Relaxed structures: Ta3NbS8

One point defect at a time was put into Ta3NbS8: S vacancy (site 2 of 4); S vacancy (site 4 of 4); Ta vacancy (site 1 of 2). The perfect cell has 24 atoms. Its lattice was held, and the atoms relaxed.

Ta3NbS8 (Cm), relaxed in PBE+D3(BJ) (VASP):
{"group": "Cm", "cell": {"a": 6.604, "b": 23.369, "c": 3.297, "beta": 119.94}, "sites": [["Nb", "2a", 0.0045, 0.5, 0.0047], ["S", "4b", 0.1662, 0.4324, 0.6664], ["S", "4b", 0.1663, 0.0664, 0.6665], ["S", "4b", 0.3337, 0.1829, 0.3335], ["S", "4b", 0.3339, 0.317, 0.3337], ["Ta", "2a", 0.4941, 0.5, 0.9943], ["Ta", "4b", 0.0006, 0.25, 0.0004]]}

A neutral S vacancy (site 2 of 4) in Ta3NbS8 (Cm), 24-atom cell, relaxed in PBE+D3(BJ) (VASP):
23
Lattice="-6.5931 0 0 -3.2966 0 5.7227 -1.6483 11.6844 -2.8613" pbc="T T T"
S -8.236 10.104 -0.955
S -4.951 10.099 -0.962
Ta -6.588 0.004 0.027
Ta -3.302 0.02 0.041
Ta -3.296 5.878 -0.004
Nb -3.31 11.67 -0.023
Ta -6.593 5.883 0.195
S -8.262 4.265 0.938
S -4.924 4.263 0.938
S -8.244 7.493 0.952
S -4.941 7.493 0.952
S -6.599 1.564 1.914
S -3.291 1.591 1.922
S -9.883 10.133 1.918
S -6.601 10.155 1.912
Nb -4.932 0.003 2.832
Ta -8.072 5.882 2.759
Ta -5.114 5.88 2.759
S -6.593 4.262 3.837
S -9.89 7.005 3.814
S -6.592 7.489 3.815
S -8.248 1.556 4.76
S -4.938 1.56 4.766

A neutral S vacancy (site 4 of 4) in Ta3NbS8 (Cm), 24-atom cell, relaxed in PBE+D3(BJ) (VASP):
23
Lattice="-6.5931 0 0 -3.2966 0 5.7227 -1.6483 11.6844 -2.8613" pbc="T T T"
S -8.24 10.099 -0.971
Ta -6.593 0.035 0.009
Ta -6.58 5.831 -0.003
Ta -3.31 5.846 0.001
S -8.237 7.394 0.95
S -4.95 7.422 0.942
S -8.246 4.277 0.956
S -4.94 4.272 0.964
S -3.296 1.184 1.894
S -6.594 1.625 1.907
S -9.896 10.113 1.95
S -6.586 10.114 1.949
Nb -8.095 0.013 2.946
Nb -5.091 0.016 2.946
Ta -8.244 5.847 2.868
Ta -4.942 5.866 2.853
S -9.897 4.279 3.803
S -6.585 4.297 3.811
S -9.883 7.415 3.826
S -6.6 7.422 3.821
S -8.25 1.648 4.753
S -4.937 1.649 4.754
Ta -6.593 0.074 5.524

A neutral Ta vacancy (site 1 of 2) in Ta3NbS8 (Cm), 24-atom cell, relaxed in PBE+D3(BJ) (VASP):
23
Lattice="-6.5931 0 0 -3.2966 0 5.7227 -1.6483 11.6844 -2.8613" pbc="T T T"
S -4.947 10.152 -0.959
S -8.242 10.115 -0.9
Ta -6.614 5.847 0.007
Ta -3.274 5.842 -0.018
S -4.939 4.286 0.946
S -4.939 7.398 0.946
S -8.245 4.26 0.952
S -8.244 7.422 0.951
S -3.298 1.532 1.903
S -9.861 10.136 1.893
S -6.625 10.137 1.894
S -6.594 1.569 1.962
Ta -8.219 5.843 2.844
Nb -8.181 0 2.886
Nb -5.008 0 2.886
Ta -4.965 5.837 2.868
S -9.884 4.287 3.808
S -6.596 4.262 3.812
S -9.884 7.398 3.807
S -6.597 7.424 3.813
S -8.213 1.548 4.755
S -4.976 1.547 4.755
Ta -6.595 0 5.662
